Relaxed structures: Pb2Sn2S3Se

Shear strain was applied to Pb2Sn2S3Se between [0001] and [1-100]. The strain is the decrease of the right angle between them, in hundredths of a radian. Only the atoms relaxed in the strained cells.

Pb2Sn2S3Se (R3m), relaxed in LDA (CP2K):
{"group": "R3m", "cell": {"a": 4.102, "c": 40.19}, "sites": [["Pb", "3a", 0, 0, 0.0011], ["Pb", "3a", 0, 0, 0.7512], ["S", "3a", 0, 0, 0.1276], ["S", "3a", 0, 0, 0.377], ["S", "3a", 0, 0, 0.8738], ["Se", "3a", 0, 0, 0.6232], ["Sn", "3a", 0, 0, 0.2463], ["Sn", "3a", 0, 0, 0.4997]]}

Pb2Sn2S3Se (R3m), +1.8% shear strain between [0001] and [1-100], relaxed in PBE (VASP):
{"group": "Cm", "cell": {"a": 7.318, "b": 4.225, "c": 14.046, "beta": 98.97}, "sites": [["Pb", "2a", 0.0058, 0, 0.0076], ["Pb", "2a", 0.2573, 0.5, 0.2592], ["S", "2a", 0.1181, 0, 0.3788], ["S", "2a", 0.3657, 0.5, 0.6168], ["S", "2a", 0.3676, 0, 0.1262], ["Se", "2a", 0.1157, 0.5, 0.8645], ["Sn", "2a", 0.0135, 0.5, 0.5044], ["Sn", "2a", 0.2562, 0, 0.7426]]}

Pb2Sn2S3Se (R3m), +1.8% shear strain between [0001] and [1-100], relaxed in LDA (CP2K):
{"group": "Cm", "cell": {"a": 7.104, "b": 4.101, "c": 13.569, "beta": 99.02}, "sites": [["Pb", "2a", 0.0037, 0, 0.0055], ["Pb", "2a", 0.2545, 0.5, 0.2557], ["S", "2a", 0.1235, 0, 0.3806], ["S", "2a", 0.37, 0.5, 0.6194], ["S", "2a", 0.3728, 0, 0.1291], ["Se", "2a", 0.1197, 0.5, 0.8679], ["Sn", "2a", 0.0052, 0.5, 0.5011], ["Sn", "2a", 0.2506, 0, 0.7407]]}

Pb2Sn2S3Se (R3m), +3.6% shear strain between [0001] and [1-100], relaxed in PBE (VASP):
{"group": "Cm", "cell": {"a": 7.318, "b": 4.225, "c": 14.005, "beta": 97.96}, "sites": [["Pb", "2a", 0.0077, 0, 0.0084], ["Pb", "2a", 0.2599, 0.5, 0.2601], ["S", "2a", 0.1156, 0, 0.3779], ["S", "2a", 0.3636, 0.5, 0.6159], ["S", "2a", 0.3646, 0, 0.1253], ["Se", "2a", 0.1133, 0.5, 0.8637], ["Sn", "2a", 0.0167, 0.5, 0.5053], ["Sn", "2a", 0.2586, 0, 0.7434]]}

Pb2Sn2S3Se (R3m), +3.6% shear strain between [0001] and [1-100], relaxed in LDA (CP2K):
{"group": "Cm", "cell": {"a": 7.105, "b": 4.101, "c": 13.529, "beta": 98.01}, "sites": [["Pb", "2a", 0.0066, 0, 0.0074], ["Pb", "2a", 0.2577, 0.5, 0.2575], ["S", "2a", 0.1197, 0, 0.3788], ["S", "2a", 0.3667, 0.5, 0.6176], ["S", "2a", 0.3691, 0, 0.1273], ["Se", "2a", 0.1165, 0.5, 0.8665], ["Sn", "2a", 0.0095, 0.5, 0.5027], ["Sn", "2a", 0.2541, 0, 0.7423]]}

Pb2Sn2S3Se (R3m), +5.4% shear strain between [0001] and [1-100], relaxed in PBE (VASP):
{"group": "Cm", "cell": {"a": 7.32, "b": 4.225, "c": 13.964, "beta": 96.96}, "sites": [["Pb", "2a", 0.01, 0, 0.0093], ["Pb", "2a", 0.2629, 0.5, 0.261], ["S", "2a", 0.1138, 0, 0.3771], ["S", "2a", 0.3618, 0.5, 0.615], ["S", "2a", 0.362, 0, 0.1244], ["Se", "2a", 0.1106, 0.5, 0.8629], ["Sn", "2a", 0.0188, 0.5, 0.5062], ["Sn", "2a", 0.2602, 0, 0.7441]]}

Pb2Sn2S3Se (R3m), +5.4% shear strain between [0001] and [1-100], relaxed in LDA (CP2K):
{"group": "Cm", "cell": {"a": 7.106, "b": 4.101, "c": 13.489, "beta": 97.01}, "sites": [["Pb", "2a", 0.0095, 0, 0.0087], ["Pb", "2a", 0.261, 0.5, 0.2588], ["S", "2a", 0.117, 0, 0.3776], ["S", "2a", 0.364, 0.5, 0.6163], ["S", "2a", 0.3658, 0, 0.1261], ["Se", "2a", 0.1133, 0.5, 0.8653], ["Sn", "2a", 0.0124, 0.5, 0.5039], ["Sn", "2a", 0.2569, 0, 0.7434]]}
